Relaxed structures from a DFT study of Y on Ta's site in Ta3N5 (Cmcm)

They can include metastable forms and reference structures, such as a clean host or a free molecule. Learned potentials proposed many of the starting structures, and made any amorphous part.

A periodic cell (N50Ta29Y, charge +3, net moment 1 μB), relaxed in DD-RSH-CAM:
80
Lattice="0 -10.2616 0 0 0 10.2984 -9.6807 -5.1308 0" pbc="T T T"
Ta -9.677 -6.835 0.487
Ta -7.682 -11.649 0.614
Ta -3.857 -11.608 0.633
N -0.004 -7.2 0.55
Ta -5.815 -6.479 0.627
Ta -1.992 -6.515 0.618
N -5.776 -12.24 0.714
N -3.904 -7.119 0.712
N -7.736 -7.099 0.8
N -1.942 -1.974 0.793
N -7.723 -9.792 1.188
N -3.855 -9.756 1.225
N -1.962 -4.658 1.187
N -5.828 -4.625 1.221
N -9.679 -5.167 1.986
N -7.62 -12.472 2.573
Ta -7.734 -8.302 2.571
Ta -3.907 -8.203 2.574
Y -0.004 -8.062 2.574
N -5.799 -7.535 2.572
N -2.067 -7.319 2.573
Ta -1.96 -3.173 2.571
Ta -5.785 -3.073 2.574
N -0.002 -2.662 2.571
N -3.882 -2.409 2.572
N -9.676 -5.176 3.14
N -3.845 -9.756 3.922
N -5.829 -4.624 3.928
N -7.713 -9.791 3.959
N -1.96 -4.658 3.961
N -7.737 -7.101 4.345
N -5.776 -12.24 4.431
N -3.905 -7.12 4.433
N -1.943 -1.975 4.352
Ta -7.685 -11.648 4.538
Ta -3.857 -11.607 4.517
Ta -5.818 -6.478 4.523
Ta -1.993 -6.514 4.53
N -0.004 -7.2 4.599
Ta -9.678 -6.831 4.654
Ta -7.687 -8.924 5.782
Ta -3.909 -8.881 5.751
Ta -5.774 -3.751 5.753
Ta -2 -3.787 5.785
N -9.676 -8.291 5.927
N -5.832 -8.269 5.933
N -3.848 -3.141 5.929
N -7.703 -13.425 5.967
Ta -0.004 -8.68 6.022
N -1.973 -8.297 5.969
N -9.678 -5.542 6.185
N -7.665 -10.728 6.388
N -3.868 -10.727 6.351
N -5.807 -5.596 6.355
N -2.035 -5.596 6.386
N -5.724 -12.896 7.723
Ta -7.544 -12.221 7.726
Ta -3.798 -12.198 7.725
N -3.947 -7.778 7.725
N -7.805 -7.738 7.725
N 0 -7.708 7.724
Ta -5.86 -7.075 7.723
Ta -2.121 -7.085 7.723
Ta -9.666 -6.964 7.724
N -1.868 -2.609 7.723
N -7.648 -10.728 9.057
N -3.856 -10.727 9.093
N -5.806 -5.596 9.089
N -2.033 -5.597 9.058
N -9.678 -5.541 9.256
Ta -0.006 -8.679 9.425
N -7.704 -13.426 9.482
N -9.678 -8.297 9.516
N -5.833 -8.27 9.516
N -1.974 -8.296 9.48
N -3.85 -3.142 9.518
Ta -7.687 -8.924 9.66
Ta -3.911 -8.88 9.693
Ta -5.775 -3.754 9.693
Ta -2.003 -3.789 9.659

A periodic cell (N50Ta29Y, charge +2), relaxed in DD-RSH-CAM:
80
Lattice="0 -10.2616 0 0 0 10.2984 -9.6807 -5.1308 0" pbc="T T T"
N -9.679 -12.239 0.636
Ta -7.697 -11.642 0.636
Ta -3.877 -11.614 0.581
Ta -5.787 -6.481 0.579
Ta -1.967 -6.506 0.64
N -5.787 -12.25 0.712
N -3.883 -7.123 0.704
N -0.005 -9.975 0.76
N -7.699 -7.133 0.774
Ta -9.671 -6.73 0.768
N -1.97 -2.002 0.777
N -7.679 -9.794 1.209
N -3.855 -9.775 1.192
N -1.987 -4.662 1.209
N -5.828 -4.643 1.191
N -7.665 -12.594 2.555
Y -0.003 -8.518 2.562
Ta -7.59 -8.289 2.552
Ta -3.852 -8.254 2.554
N -9.674 -7.608 2.553
N -5.76 -7.567 2.552
N -2.018 -7.452 2.554
Ta -2.089 -3.154 2.552
Ta -5.834 -3.125 2.555
N -3.914 -2.447 2.554
N -7.677 -9.794 3.9
N -3.851 -9.775 3.916
N -1.977 -4.66 3.903
N -5.822 -4.645 3.922
N -7.7 -7.14 4.331
Ta -9.673 -6.734 4.343
N -1.973 -2.002 4.33
N -9.672 -15.113 4.364
N -5.788 -12.249 4.396
N -3.884 -7.123 4.401
N -9.679 -12.239 4.477
Ta -7.7 -11.639 4.478
Ta -3.879 -11.613 4.532
Ta -5.791 -6.483 4.532
Ta -1.966 -6.505 4.472
Ta -7.689 -8.902 5.728
Ta -3.875 -8.882 5.747
Ta -1.984 -3.768 5.728
Ta -0.002 -8.615 5.753
N -9.672 -8.193 5.827
Ta -5.804 -3.752 5.757
N -7.704 -13.394 5.935
N -5.807 -8.285 5.908
N -1.968 -8.268 5.941
N -3.863 -3.155 5.904
N -7.708 -10.719 6.338
N -3.851 -10.744 6.349
N -1.977 -5.585 6.337
N -5.824 -5.612 6.351
N -9.673 -5.368 7.102
N -5.769 -12.927 7.706
N -9.675 -12.794 7.705
Ta -3.863 -12.274 7.705
Ta -7.681 -12.21 7.708
N -7.745 -7.904 7.704
N -3.899 -7.798 7.705
Ta -9.668 -7.366 7.705
Ta -5.79 -7.147 7.703
Ta -1.977 -7.075 7.706
N -1.924 -2.75 7.704
N -9.656 -5.37 8.322
N -7.7 -10.719 9.071
N -3.847 -10.743 9.058
N -5.816 -5.613 9.053
N -1.972 -5.586 9.07
N -7.705 -13.398 9.476
N -5.808 -8.283 9.502
N -1.967 -8.269 9.467
N -3.864 -3.158 9.507
N -9.674 -8.194 9.583
Ta -5.804 -3.755 9.649
Ta -7.689 -8.899 9.676
Ta -3.876 -8.88 9.657
Ta -0.003 -8.616 9.661
Ta -1.988 -3.769 9.68

A periodic cell (N50Ta29Y, charge +1, net moment 1 μB), relaxed in DD-RSH-CAM:
80
Lattice="0 -10.2616 0 0 0 10.2984 -9.6807 -5.1308 0" pbc="T T T"
N -9.678 -12.255 0.612
Ta -7.723 -11.648 0.623
Ta -3.879 -11.613 0.581
Ta -5.785 -6.486 0.582
Ta -1.939 -6.515 0.627
N -5.79 -12.247 0.712
N -3.88 -7.121 0.707
N -9.674 -15.11 0.8
N -7.699 -7.136 0.779
Ta -9.671 -6.726 0.768
N -1.971 -1.999 0.781
N -7.705 -9.795 1.205
N -3.85 -9.773 1.196
N -1.965 -4.663 1.203
N -5.832 -4.645 1.191
N -7.664 -12.584 2.554
Y -0.001 -8.492 2.553
Ta -7.597 -8.301 2.554
Ta -3.848 -8.244 2.557
N -9.674 -7.614 2.556
N -5.763 -7.573 2.555
N -2.018 -7.442 2.555
Ta -2.083 -3.166 2.552
Ta -5.837 -3.115 2.553
N -3.911 -2.453 2.552
N -7.7 -9.796 3.909
N -3.846 -9.775 3.917
N -1.957 -4.661 3.909
N -5.827 -4.644 3.917
N -9.673 -15.106 4.313
N -7.7 -7.137 4.329
Ta -9.672 -6.723 4.346
N -1.971 -2 4.327
N -5.79 -12.249 4.394
N -3.883 -7.12 4.402
N -9.68 -12.258 4.497
Ta -7.725 -11.649 4.489
Ta -3.879 -11.616 4.531
Ta -5.789 -6.482 4.533
Ta -1.942 -6.512 4.484
Ta -7.698 -8.893 5.739
Ta -3.868 -8.875 5.748
Ta -1.977 -3.762 5.738
Ta -0.002 -8.71 5.792
N -9.674 -8.173 5.832
Ta -5.81 -3.75 5.753
N -7.708 -13.388 5.93
N -5.806 -8.285 5.907
N -1.961 -8.26 5.936
N -3.865 -3.156 5.902
N -7.716 -10.715 6.343
N -3.854 -10.741 6.347
N -1.968 -5.581 6.345
N -5.821 -5.612 6.352
N -9.673 -5.363 7.043
N -5.771 -12.932 7.704
N -9.675 -12.799 7.706
Ta -3.855 -12.271 7.705
Ta -7.692 -12.213 7.706
N -7.743 -7.902 7.706
N -3.897 -7.799 7.707
Ta -9.669 -7.285 7.706
Ta -5.798 -7.144 7.707
Ta -1.965 -7.078 7.707
N -1.927 -2.755 7.705
N -9.668 -5.365 8.369
N -7.707 -10.715 9.063
N -3.851 -10.743 9.058
N -5.814 -5.611 9.059
N -1.963 -5.581 9.064
N -7.71 -13.39 9.479
N -5.807 -8.287 9.506
N -1.962 -8.263 9.473
N -3.865 -3.157 9.509
Ta -0.004 -8.712 9.621
N -9.674 -8.172 9.578
Ta -7.698 -8.893 9.667
Ta -3.871 -8.878 9.659
Ta -1.98 -3.76 9.669
Ta -5.811 -3.747 9.651

A periodic cell (N50Ta29Y), relaxed in DD-RSH-CAM:
80
Lattice="0 -10.2616 0 0 0 10.2984 -9.6807 -5.1308 0" pbc="T T T"
N -9.68 -12.245 0.61
Ta -7.75 -11.656 0.614
Ta -3.883 -11.617 0.584
Ta -5.783 -6.486 0.583
Ta -1.917 -6.521 0.617
N -5.793 -12.25 0.713
N -3.882 -7.119 0.707
N -9.672 -15.106 0.835
N -7.703 -7.13 0.781
Ta -9.673 -6.721 0.764
N -1.97 -1.993 0.779
N -7.718 -9.791 1.202
N -3.851 -9.774 1.197
N -1.953 -4.658 1.201
N -5.833 -4.644 1.196
N -7.659 -12.573 2.556
Y -0.004 -8.46 2.553
Ta -7.612 -8.305 2.554
Ta -3.853 -8.237 2.555
N -9.678 -7.612 2.559
N -5.77 -7.573 2.554
N -2.028 -7.431 2.555
Ta -2.073 -3.174 2.554
Ta -5.837 -3.108 2.554
N -3.907 -2.452 2.554
N -7.714 -9.79 3.914
N -3.847 -9.775 3.913
N -1.949 -4.657 3.914
N -5.828 -4.645 3.917
N -9.671 -15.102 4.269
N -7.705 -7.131 4.329
N -1.971 -1.993 4.331
N -5.792 -12.25 4.395
N -3.884 -7.121 4.4
Ta -9.676 -6.717 4.357
Ta -7.752 -11.657 4.498
Ta -3.884 -11.616 4.532
N 0 -7.114 4.497
Ta -5.787 -6.485 4.532
Ta -1.919 -6.521 4.491
Ta -7.699 -8.894 5.743
Ta -3.86 -8.874 5.748
Ta -1.972 -3.76 5.746
Ta -0.001 -8.818 5.829
N -9.671 -8.172 5.843
Ta -5.816 -3.746 5.754
N -7.713 -13.38 5.924
N -5.803 -8.287 5.905
N -1.953 -8.254 5.929
N -3.864 -3.155 5.902
N -3.858 -10.741 6.35
N -1.965 -5.578 6.35
N -7.716 -10.711 6.352
N -5.815 -5.61 6.351
N -9.669 -5.372 6.968
N -5.77 -12.942 7.706
N -9.671 -12.787 7.704
Ta -3.85 -12.273 7.707
Ta -7.703 -12.221 7.706
N -7.737 -7.889 7.707
N -3.892 -7.806 7.705
Ta -9.662 -7.226 7.704
Ta -5.798 -7.145 7.706
Ta -1.947 -7.085 7.705
N -1.926 -2.755 7.706
N -9.672 -5.369 8.421
N -7.711 -10.71 9.059
N -3.853 -10.741 9.059
N -5.81 -5.611 9.058
N -1.96 -5.577 9.058
N -7.715 -13.383 9.487
N -5.804 -8.288 9.509
N -1.953 -8.255 9.481
N -3.864 -3.157 9.512
Ta -0.002 -8.82 9.575
N -9.673 -8.164 9.57
Ta -7.7 -8.89 9.663
Ta -3.862 -8.874 9.657
Ta -1.976 -3.759 9.663
Ta -5.818 -3.747 9.652

A periodic cell (N50Ta29Y, charge -2), relaxed in DD-RSH-CAM:
80
Lattice="0 -10.2616 0 0 0 10.2984 -9.6807 -5.1308 0" pbc="T T T"
Ta -7.75 -11.639 0.626
Ta -3.86 -11.625 0.609
N 0 -7.032 0.618
Ta -9.678 -6.534 0.567
Ta -5.812 -6.494 0.611
Ta -1.925 -6.512 0.63
N -5.777 -12.25 0.721
N -3.904 -7.121 0.713
N -7.741 -7.124 0.754
N -1.938 -1.987 0.757
N -9.676 -14.99 1.075
N -7.733 -9.779 1.216
N -3.862 -9.771 1.219
N -5.822 -4.64 1.219
N -1.956 -4.647 1.213
N -7.613 -12.52 2.574
Ta -7.764 -8.254 2.571
Y -0.007 -8.267 2.572
Ta -3.898 -8.209 2.572
N -5.818 -7.528 2.572
N -2.079 -7.383 2.569
Ta -5.797 -3.074 2.571
Ta -1.936 -3.123 2.57
N -0.001 -2.485 2.572
N -3.863 -2.403 2.571
N -7.724 -9.779 3.932
N -3.858 -9.771 3.926
N -5.819 -4.64 3.927
N -1.955 -4.648 3.932
N -9.668 -14.99 4.07
N -5.778 -12.25 4.422
N -7.742 -7.124 4.387
N -3.906 -7.122 4.428
N -1.938 -1.989 4.386
Ta -7.753 -11.642 4.52
Ta -3.862 -11.624 4.539
N -0.002 -7.035 4.525
Ta -5.816 -6.493 4.537
Ta -1.928 -6.508 4.52
Ta -9.679 -6.533 4.582
Ta -7.732 -8.908 5.766
Ta -3.874 -8.88 5.762
Ta 0 -8.93 5.784
Ta -5.806 -3.751 5.762
Ta -1.947 -3.776 5.768
N -7.732 -13.427 5.929
N -9.677 -8.332 5.921
N -5.809 -8.285 5.928
N -1.94 -8.3 5.931
N -3.865 -3.152 5.923
N -7.696 -10.736 6.379
N -3.869 -10.738 6.366
N -5.81 -5.608 6.367
N -1.985 -5.606 6.376
N -0.005 -0.522 6.428
N -5.793 -12.955 7.722
N -9.675 -12.912 7.723
Ta -7.727 -12.269 7.723
Ta -3.855 -12.275 7.723
N -7.733 -7.837 7.724
N -3.879 -7.824 7.723
Ta -9.668 -7.185 7.724
Ta -5.8 -7.145 7.724
Ta -1.922 -7.139 7.724
N -1.942 -2.708 7.721
N -9.678 -5.653 9.018
N -7.686 -10.738 9.065
N -3.865 -10.739 9.075
N -5.806 -5.608 9.076
N -1.983 -5.606 9.062
N -7.733 -13.429 9.517
N -9.679 -8.335 9.524
N -5.811 -8.287 9.519
N -1.941 -8.298 9.514
N -3.865 -3.152 9.522
Ta -7.737 -8.906 9.675
Ta -3.879 -8.879 9.677
Ta -0.002 -8.928 9.655
Ta -1.949 -3.777 9.673
Ta -5.809 -3.75 9.68
